Relaxed structures: SiSn

In SiSn, a fraction x of the Sn atoms was replaced by Ge. Every composition used one cell of 8 atoms with 4 of these sites, and the atoms and the lattice relaxed.

Si4SnGe3 (P-43m), relaxed in r2SCAN (VASP):
{"group": "P-43m", "cell": {"a": 5.664}, "sites": [["Ge", "3c", 0, 0.5, 0.5], ["Si", "4e", 0.2588, 0.2588, 0.2588], ["Sn", "1a", 0, 0, 0]]}

Si4SnGe3 (P-43m), relaxed in PBEsol (VASP):
{"group": "P-43m", "cell": {"a": 5.656}, "sites": [["Ge", "3c", 0, 0.5, 0.5], ["Si", "4e", 0.259, 0.259, 0.259], ["Sn", "1a", 0, 0, 0]]}
